Ti2NiSi6 (I4/mmm)

Ti2NiSi6 was built from Co2NiSi6 (I4/mmm; itself made from CoSi2 by substitution) by replacing Co by Ti.

Method
VASP relaxed the cell in r2SCAN, with PBE PAW potentials (Si, Ti_sv, Ni), a 450 eV cutoff, Gaussian smearing of 0.1 eV. A copy was also relaxed with PBEsol (VASP) and the machine-learned potential PET-OMat-S.

Computing times, on virtual CPUs of a shared Intel Xeon server
Method | k-points | One run
r2SCAN (VASP) | 8×8×8 | 3.9 min on 2 CPUs
PBEsol (VASP) | 8×8×8 | 1.9 min on 1 CPU
LAK (VASP) | 8×8×8 | 7 min on 2 CPUs
PET-OMat-S | n/a | under 1 s on 1 CPU
One run is the wall time to compute the 9-atom cell from scratch, at fixed geometry with those k-points, plus any analysis of its bands, orbitals and charges, which differs between methods.

The cell's proportions changed by 45% as it relaxed. The properties listed below are for a state with no moment on Ni. The density of states is a broadened average over interpolated bands, and can be 20% or more from the value at the Fermi level itself.

Structure
The crystal is tetragonal (I4/mmm). Its primitive cell in extended XYZ format, in Å:
9
Lattice="0 -3.5349 0 -3.5349 0 0 1.7674 -1.7674 -10.8855" pbc="T T T"
Si 0 -1.767 -9.359
Si 0 -1.767 -5.443
Si 0 -1.767 -1.527
Si -1.767 -3.535 -9.359
Si -1.767 -3.535 -5.443
Si -1.767 -3.535 -1.527
Ti 0 -3.535 -3.455
Ti -1.767 -1.767 -7.43
Ni -1.767 -1.767 0

Properties
Method | Formation energy (eV/atom) | Volume per atom (Å³) | Bulk modulus (GPa) | Density of states at E_F (states/eV per atom)
r2SCAN | −0.362 | 15.11 | n/a | 0.41
PBEsol | −0.435 | 14.96 | n/a | 0.47
PET-OMat-S | −0.349 | 15.29 | 128 | n/a

It has no band gap in r2SCAN, and the states at the Fermi level are mainly Ti d.

Stability
At 0 K, PET-OMat-S finds no imaginary vibration in a supercell of 36 atoms.